Computed properties of Hf3Zr3N4 (Cm)

The starting structure is that of Hf3N2 (R-3m), with half of the Hf replaced by Zr in one ordered arrangement.

How was it computed?
PBEsol: plane-wave DFT (VASP), gave the structure
PET-OMat-S: machine-learned potential, relaxed for itself

Computing times, on virtual CPUs of a shared server
Method | k-points | One run
PBEsol (VASP) | 10×6×10 | 2.9 min on 6 CPUs
PET-OMat-S | n/a | under 1 s on 1 CPU
One run is the wall time to compute the 10-atom cell from scratch, at fixed geometry with those k-points, plus any analysis of its bands, orbitals and charges, which differs between methods.

The density of states is a broadened average over interpolated bands, and can be 20% or more from the value at the Fermi level itself.

Where are the atoms?
data_Hf3Zr3N4
_symmetry_space_group_name_H-M 'Cm'
_symmetry_Int_Tables_number 8
_cell_length_a 15.639
_cell_length_b 3.211
_cell_length_c 5.561
_cell_angle_alpha 90
_cell_angle_beta 96.83
_cell_angle_gamma 90
loop_
_atom_site_label
_atom_site_fract_x
_atom_site_fract_y
_atom_site_fract_z
N1 0.9185 0 0.3096
N2 0.5811 0 0.1936
N3 0.418 0 0.8024
N4 0.081 0 0.6941
Zr1 0.168 0 0.3909
Zr2 0.3324 0 0.1096
Zr3 0.6663 0 0.8882
Hf1 0.9997 0 0.0008
Hf2 0.8345 0 0.6114
Hf3 0.5005 0 0.4995

What is known of its stability?
At 0 K, PET-OMat-S finds no imaginary vibration in a supercell of 80 atoms.

What does the calculation predict?
Property | Method and value
Formation energy (eV/atom) | PBEsol gives −1.624, PET-OMat-S gives −1.503
Volume per atom (Å³) | PBEsol gives 13.87, PET-OMat-S gives 14.28
Bulk modulus (GPa) | PET-OMat-S gives 186
Density of states at E_F (states/eV per atom) | PBEsol gives 0.46

It has no band gap in PBEsol, and the states at the Fermi level are mainly Zr d and Hf d.